Relaxed structures: SnSO4

Hydrostatic pressure was applied to SnSO4. The atoms and the lattice relaxed at each pressure.

SnSO4 (Pnma), relaxed in rVV10:
{"group": "Pnma", "cell": {"a": 8.583, "b": 5.475, "c": 7.073}, "sites": [["O", "4c", 0.0876, 0.25, 0.5908], ["O", "4c", 0.2001, 0.75, 0.4669], ["O", "8d", 0.0891, 0.5247, 0.2005], ["S", "4c", 0.0697, 0.75, 0.3231], ["Sn", "4c", 0.2145, 0.75, 0.8027]]}

SnSO4 (started in Pnma), at 3 GPa, relaxed in rVV10:
{"group": "P2_1/c", "cell": {"a": 5.375, "b": 8.365, "c": 8.744, "beta": 127.81}, "sites": [["O", "4e", 0.1677, 0.5935, 0.9103], ["O", "4e", 0.1712, 0.0866, 0.1919], ["O", "4e", 0.2091, 0.2015, 0.4623], ["O", "4e", 0.285, 0.5812, 0.3063], ["S", "4e", 0.0695, 0.0664, 0.3181], ["Sn", "4e", 0.4322, 0.7036, 0.6874]]}

SnSO4 (started in Pnma), at 6 GPa, relaxed in rVV10:
{"group": "P2_1/c", "cell": {"a": 5.298, "b": 8.237, "c": 8.621, "beta": 127.88}, "sites": [["O", "4e", 0.1674, 0.5946, 0.9136], ["O", "4e", 0.1685, 0.0828, 0.1874], ["O", "4e", 0.2071, 0.2049, 0.4589], ["O", "4e", 0.293, 0.5801, 0.3115], ["S", "4e", 0.0664, 0.0659, 0.316], ["Sn", "4e", 0.4266, 0.693, 0.6794]]}

SnSO4 (started in Pnma), at 9 GPa, relaxed in rVV10:
{"group": "P2_1/c", "cell": {"a": 5.235, "b": 8.156, "c": 8.527, "beta": 127.88}, "sites": [["O", "4e", 0.2016, 0.5806, 0.6843], ["O", "4e", 0.294, 0.2087, 0.5443], ["O", "4e", 0.3326, 0.0802, 0.8155], ["O", "4e", 0.3334, 0.5936, 0.0828], ["S", "4e", 0.4352, 0.0666, 0.6852], ["Sn", "4e", 0.0751, 0.6863, 0.3256]]}
